Crystal record: Sc5N4 (R-3m)

The starting structure is a calculated one, made by putting other elements into a structure from the Materials Project or the Crystallography Open Database and relaxing it with the learned potential PET-OMat.

The geometry is from r2SCAN (our DFT code, 500 eV cutoff) under symmetry constraints. Single-point runs followed with HLE17 (VASP). Values from PBEsol (our DFT code) and the machine-learned potential PET-OMAD-S follow a separate relaxation.

Computing times, on virtual CPUs of a shared AMD EPYC server
Method | k-points | One run
r2SCAN (our DFT code) | 12×12×12 | 88 s on 1 CPU
r2SCAN (VASP) | 12×12×12 | not given
PBEsol (our DFT code) | 12×12×12 | 84 s on 1 CPU
LAK (VASP) | 12×12×12 | not given
HLE17 (VASP) | 12×12×12 | not given
HSE06 (our DFT code) | 11×11×11 | 38 s on 16 CPUs
HSE12s (our DFT code) | 11×11×11 | 36 s on 16 CPUs
PET-OMAD-S | n/a | under 1 s on 1 CPU
One run is the wall time to compute the 9-atom cell from scratch, at fixed geometry with those k-points, plus any analysis of its bands, orbitals and charges, which differs between methods.

HLE17 is the meta-GGA TPSS with its exchange raised by a quarter and its correlation halved, for band gaps. The density of states is a broadened average over interpolated bands, and can be 20% or more from the value at the Fermi level itself.

data_Sc5N4
_symmetry_space_group_name_H-M 'R-3m'
_symmetry_Int_Tables_number 166
_cell_length_a 3.203
_cell_length_b 3.203
_cell_length_c 39.291
_cell_angle_alpha 90
_cell_angle_beta 90
_cell_angle_gamma 120
loop_
_atom_site_label
_atom_site_fract_x
_atom_site_fract_y
_atom_site_fract_z
N1 0 0 0.1008
N2 0 0 0.2999
Sc1 0 0 0
Sc2 0 0 0.2046
Sc3 0 0 0.3976

At 0 K, PBEsol finds no imaginary vibration at the zone centre.

Property | r2SCAN | PBEsol | PET-OMAD-S | HLE17
Formation energy (eV/atom) | −1.962 | −1.869 | −1.880 | n/a
Bulk modulus (GPa) | n/a | 153 | 151 | n/a
Density of states within 0.4 eV of E_F (states/eV per atom) | 0.34 | 0.31 | n/a | 0.39
Shear modulus (GPa) | n/a | 97 | 83 | n/a